Tetragonal Ti3Fe4Ga from first principles

The starting structure is a calculated one from the Alexandria database (agm005917020).

Method
Our DFT code relaxed the cell in PBEsol, with our DFT code's soft PAW datasets, plane waves to 420 eV, Gaussian smearing of 0.1 eV. That geometry also served for the hybrid HSE06 (our DFT code) and r2SCAN (VASP). A copy was also relaxed with the machine-learned potential MACE-MPA-0.

Computing times, on virtual CPUs of a shared AMD EPYC server
Method | k-points | One run
PBEsol (our DFT code) | 12×12×3 | 32 s on 1 CPU
r2SCAN (VASP) | 12×12×3 | not given
HSE06 (our DFT code) | 11×11×3 | 42 s on 6 CPUs
MACE-MPA-0 | n/a | under 1 s on 1 CPU
PBEsol+DMFT (w2dynamics) | 12×12×4 | not given
One run is the wall time to compute the 8-atom cell from scratch, at fixed geometry with those k-points, plus any analysis of its bands, orbitals and charges, which differs between methods. DMFT's k-points and times are for primitive cells, which can have fewer atoms, and one run covers its bands and all the iterations of its loop.

The properties listed below are for a state with no moment on Fe. HSE06 tends to make a metal's bands too wide and its moments too large, so a GGA is often nearer to measurement. The density of states is a broadened average over interpolated bands, and can be 20% or more from the value at the Fermi level itself.

Structure
The crystal is tetragonal (P4/mmm). Its primitive cell in extended XYZ format, in Å:
8
Lattice="2.9143 0 0 0 2.9143 0 0 0 11.4637" pbc="T T T"
Ti 0 0 0
Ti 0 0 2.942
Ti 0 0 8.521
Fe 1.457 1.457 1.442
Fe 1.457 1.457 10.022
Fe 1.457 1.457 4.321
Fe 1.457 1.457 7.143
Ga 0 0 5.732

Properties
Property | Method and value
Formation energy (eV/atom) | PBEsol gives −0.427, MACE-MPA-0 gives −0.362
Volume per atom (Å³) | PBEsol gives 12.17, MACE-MPA-0 gives 12.71
Bulk modulus (GPa) | PBEsol gives 209, MACE-MPA-0 gives 169
Density of states at E_F (states/eV per atom) | PBEsol gives 0.61, HSE06 gives 0.27, r2SCAN gives 0.42
Shear modulus (GPa) | PBEsol gives 102, MACE-MPA-0 gives 101
Debye temperature from elasticity (K) | PBEsol gives 534, MACE-MPA-0 gives 534
Highest phonon at Γ (cm⁻¹) | PBEsol gives 383, MACE-MPA-0 gives 327

It has no band gap in PBEsol, and the states at the Fermi level are mainly Fe d. It has none in HSE06 either. Dynamical mean-field theory (PBEsol+DMFT in w2dynamics; U = 6.6 eV and J = 0.82 eV on Fe d; U = 3.7 eV and J = 0.57 eV on Ti d) describes the paramagnet at 600 K. Such results depend on U and J. The paramagnet is a Fermi liquid. It has a mass enhancement of 1.3 and no large unscreened d moment.

Stability
At 0 K, PBEsol finds no imaginary vibration at the zone centre.